Relaxed structures: Mo3WSi8

Biaxial strain was applied to Mo3WSi8 in the (010) plane. Positive strain is tensile. Indices refer to the conventional cell of the ordered crystal (Immm). On the tetragonal axes of the simpler crystal in which W and Mo aren't told apart, (010) is of the type {001}. The atoms and the rest of the lattice relaxed, so that the only stress is the imposed one.

Mo3WSi8 (Immm), relaxed in r2SCAN (VASP):
{"group": "Immm", "cell": {"a": 4.535, "b": 7.816, "c": 9.07}, "sites": [["Mo", "2c", 0, 0, 0.5], ["Mo", "4j", 0, 0.5, 0.2498], ["Si", "4g", 0, 0.3354, 0], ["Si", "4h", 0, 0.3352, 0.5], ["Si", "8l", 0, 0.1647, 0.2503], ["W", "2a", 0, 0, 0]]}

Mo3WSi8 (Immm), +0.5% biaxial strain in the (010) plane, relaxed in r2SCAN (VASP):
{"group": "Immm", "cell": {"a": 4.558, "b": 7.803, "c": 9.115}, "sites": [["Mo", "2c", 0, 0, 0.5], ["Mo", "4j", 0, 0.5, 0.2498], ["Si", "4g", 0, 0.3355, 0], ["Si", "4h", 0, 0.3353, 0.5], ["Si", "8l", 0, 0.1646, 0.2503], ["W", "2a", 0, 0, 0]]}

Mo3WSi8 (Immm), +0.5% biaxial strain in the (010) plane, relaxed in PBE (VASP):
{"group": "Immm", "cell": {"a": 4.578, "b": 7.857, "c": 9.156}, "sites": [["Mo", "2c", 0, 0, 0.5], ["Mo", "4j", 0, 0.5, 0.2498], ["Si", "4g", 0, 0.3355, 0], ["Si", "4h", 0, 0.335, 0.5], ["Si", "8l", 0, 0.1649, 0.2504], ["W", "2a", 0, 0, 0]]}

Mo3WSi8 (Immm), +1% biaxial strain in the (010) plane, relaxed in r2SCAN (VASP):
{"group": "Immm", "cell": {"a": 4.58, "b": 7.79, "c": 9.161}, "sites": [["Mo", "2c", 0, 0, 0.5], ["Mo", "4j", 0, 0.5, 0.2498], ["Si", "4g", 0, 0.3356, 0], ["Si", "4h", 0, 0.3354, 0.5], ["Si", "8l", 0, 0.1646, 0.2502], ["W", "2a", 0, 0, 0]]}

Mo3WSi8 (Immm), +1% biaxial strain in the (010) plane, relaxed in PBE (VASP):
{"group": "Immm", "cell": {"a": 4.601, "b": 7.844, "c": 9.201}, "sites": [["Mo", "2c", 0, 0, 0.5], ["Mo", "4j", 0, 0.5, 0.2498], ["Si", "4g", 0, 0.3356, 0], ["Si", "4h", 0, 0.3351, 0.5], ["Si", "8l", 0, 0.1648, 0.2504], ["W", "2a", 0, 0, 0]]}

Mo3WSi8 (Immm), +1.5% biaxial strain in the (010) plane, relaxed in r2SCAN (VASP):
{"group": "Immm", "cell": {"a": 4.603, "b": 7.778, "c": 9.206}, "sites": [["Mo", "2c", 0, 0, 0.5], ["Mo", "4j", 0, 0.5, 0.2498], ["Si", "4g", 0, 0.3357, 0], ["Si", "4h", 0, 0.3355, 0.5], ["Si", "8l", 0, 0.1645, 0.2502], ["W", "2a", 0, 0, 0]]}

Mo3WSi8 (Immm), +1.5% biaxial strain in the (010) plane, relaxed in PBE (VASP):
{"group": "Immm", "cell": {"a": 4.624, "b": 7.832, "c": 9.247}, "sites": [["Mo", "2c", 0, 0, 0.5], ["Mo", "4j", 0, 0.5, 0.2498], ["Si", "4g", 0, 0.3357, 0], ["Si", "4h", 0, 0.3352, 0.5], ["Si", "8l", 0, 0.1647, 0.2503], ["W", "2a", 0, 0, 0]]}

Mo3WSi8 (Immm), +1.5% biaxial strain in the (010) plane, other dimensions held, relaxed in r2SCAN (VASP):
{"group": "Immm", "cell": {"a": 4.603, "b": 7.816, "c": 9.206}, "sites": [["Mo", "2c", 0, 0, 0.5], ["Mo", "4j", 0, 0.5, 0.2498], ["Si", "4g", 0, 0.3358, 0], ["Si", "4h", 0, 0.3356, 0.5], ["Si", "8l", 0, 0.1643, 0.2502], ["W", "2a", 0, 0, 0]]}

Mo3WSi8 (Immm), +1.5% biaxial strain in the (010) plane, other dimensions held, relaxed in PBE (VASP):
{"group": "Immm", "cell": {"a": 4.624, "b": 7.871, "c": 9.247}, "sites": [["Mo", "2c", 0, 0, 0.5], ["Mo", "4j", 0, 0.5, 0.2498], ["Si", "4g", 0, 0.3357, 0], ["Si", "4h", 0, 0.3353, 0.5], ["Si", "8l", 0, 0.1646, 0.2503], ["W", "2a", 0, 0, 0]]}
